Relaxed structures: RhAgTe4

In RhAgTe4, one Ag atom in 4 was replaced by Cu, Cd or Sb. All runs used one cell of 24 atoms, in which the atoms and the lattice relaxed.

RhAgTe4 (P2/m), relaxed in PBEsol:
{"group": "P2/m", "cell": {"a": 5.123, "b": 4.06, "c": 7.277, "beta": 90.63}, "sites": [["Ag", "1a", 0, 0, 0], ["Rh", "1f", 0, 0.5, 0.5], ["Te", "2m", 0.2794, 0, 0.3738], ["Te", "2n", 0.2472, 0.5, 0.8185]]}

Cu substituting for Ag in RhAgTe4 (P2/m), 1 in 4, relaxed in r2SCAN:
{"group": "C2/m", "cell": {"a": 10.659, "b": 16.254, "c": 9.075, "beta": 125.07}, "sites": [["Ag", "2b", 0, 0.5, 0], ["Ag", "4g", 0, 0.2495, 0], ["Cu", "2a", 0, 0, 0], ["Rh", "8j", 0.2454, 0.1243, 0.4934], ["Te", "4i", 0.0454, 0, 0.3784], ["Te", "4i", 0.0542, 0.5, 0.3868], ["Te", "8j", 0.0513, 0.2516, 0.3846], ["Te", "8j", 0.1923, 0.1187, 0.1694], ["Te", "8j", 0.2057, 0.3745, 0.1848]]}

Cu substituting for Ag in RhAgTe4 (P2/m), 1 in 4, relaxed in PBEsol:
{"group": "C2/m", "cell": {"a": 10.282, "b": 16.169, "c": 8.803, "beta": 125.32}, "sites": [["Ag", "2b", 0, 0.5, 0], ["Ag", "4g", 0, 0.2492, 0], ["Cu", "2a", 0, 0, 0], ["Rh", "8j", 0.2463, 0.1245, 0.494], ["Te", "4i", 0.0411, 0, 0.3657], ["Te", "4i", 0.0489, 0.5, 0.3744], ["Te", "8j", 0.0463, 0.2513, 0.3729], ["Te", "8j", 0.2038, 0.1186, 0.1697], ["Te", "8j", 0.2159, 0.3744, 0.184]]}

Cd substituting for Ag in RhAgTe4 (P2/m), 1 in 4, relaxed in r2SCAN:
{"group": "C2/m", "cell": {"a": 10.614, "b": 16.324, "c": 9.085, "beta": 123.56}, "sites": [["Ag", "2b", 0, 0.5, 0], ["Ag", "4g", 0, 0.2488, 0], ["Cd", "2a", 0, 0, 0], ["Rh", "8j", 0.2444, 0.3744, 0.4931], ["Te", "4i", 0.0486, 0.5, 0.382], ["Te", "4i", 0.0612, 0, 0.3928], ["Te", "8j", 0.0532, 0.2481, 0.3851], ["Te", "8j", 0.2012, 0.3746, 0.1763], ["Te", "8j", 0.2153, 0.1294, 0.1901]]}

Cd substituting for Ag in RhAgTe4 (P2/m), 1 in 4, relaxed in PBEsol:
{"group": "C2/m", "cell": {"a": 10.266, "b": 16.231, "c": 8.846, "beta": 123.94}, "sites": [["Ag", "2b", 0, 0.5, 0], ["Ag", "4g", 0, 0.2494, 0], ["Cd", "2a", 0, 0, 0], ["Rh", "8j", 0.2456, 0.3747, 0.4943], ["Te", "4i", 0.0447, 0.5, 0.3715], ["Te", "4i", 0.0559, 0, 0.381], ["Te", "8j", 0.0487, 0.2485, 0.3743], ["Te", "8j", 0.2122, 0.375, 0.1777], ["Te", "8j", 0.224, 0.1294, 0.1898]]}

Sb substituting for Ag in RhAgTe4 (P2/m), 1 in 4, relaxed in r2SCAN:
{"group": "C2/m", "cell": {"a": 10.724, "b": 16.298, "c": 9.007, "beta": 124.41}, "sites": [["Ag", "2b", 0, 0.5, 0], ["Ag", "4g", 0, 0.2513, 0], ["Rh", "8j", 0.2497, 0.1245, 0.4923], ["Sb", "2a", 0, 0, 0], ["Te", "4i", 0.0491, 0, 0.3641], ["Te", "4i", 0.0544, 0.5, 0.3872], ["Te", "8j", 0.0535, 0.2495, 0.3827], ["Te", "8j", 0.2077, 0.3776, 0.1856], ["Te", "8j", 0.2231, 0.1329, 0.1825]]}

Sb substituting for Ag in RhAgTe4 (P2/m), 1 in 4, relaxed in PBEsol:
{"group": "C2/m", "cell": {"a": 10.35, "b": 16.228, "c": 8.824, "beta": 124.51}, "sites": [["Ag", "2b", 0, 0.5, 0], ["Ag", "4g", 0, 0.2508, 0], ["Rh", "8j", 0.2493, 0.1245, 0.495], ["Sb", "2a", 0, 0, 0], ["Te", "4i", 0.0451, 0, 0.3624], ["Te", "4i", 0.0503, 0.5, 0.3774], ["Te", "8j", 0.0498, 0.2499, 0.3724], ["Te", "8j", 0.2167, 0.377, 0.1851], ["Te", "8j", 0.2319, 0.1329, 0.1872]]}
